Relaxed structures: Mn2TeSe

In Mn2TeSe, the spins of the Mn atoms were started parallel, alternating in sign from one plane of Mn to the next, or absent. Indices refer to the conventional cell of the ordered crystal (P3m1). The atoms, the lattice and the sizes of the moments relaxed in each state.

Mn2TeSe (P3m1), spins ferromagnetic, relaxed in PBEsol (GPAW):
{"group": "P3m1", "cell": {"a": 4.256, "c": 13.92}, "sites": [["Mn", "1a", 0, 0, 0.0014], ["Mn", "1a", 0, 0, 0.4992], ["Mn", "1b", "1/3", "2/3", 0.2703], ["Mn", "1b", "1/3", "2/3", 0.7294], ["Se", "1a", 0, 0, 0.6813], ["Se", "1b", "1/3", "2/3", 0.4498], ["Te", "1a", 0, 0, 0.1945], ["Te", "1b", "1/3", "2/3", 0.926]]}

Mn2TeSe (started in P3m1), spins alternating (11-20) planes, relaxed in PBEsol (GPAW):
{"group": "Cm", "cell": {"a": 7.062, "b": 4.199, "c": 13.824, "beta": 90.33}, "sites": [["Mn", "2a", 0.0015, 0, 0.7295], ["Mn", "2a", 0.0053, 0, 0.2733], ["Mn", "2a", 0.1511, 0.5, 0.501], ["Mn", "2a", 0.1769, 0.5, 0.0019], ["Se", "2a", 0.1632, 0.5, 0.6804], ["Se", "2a", 0.4882, 0.5, 0.4504], ["Te", "2a", 0.0127, 0, 0.9226], ["Te", "2a", 0.1677, 0.5, 0.1929]]}
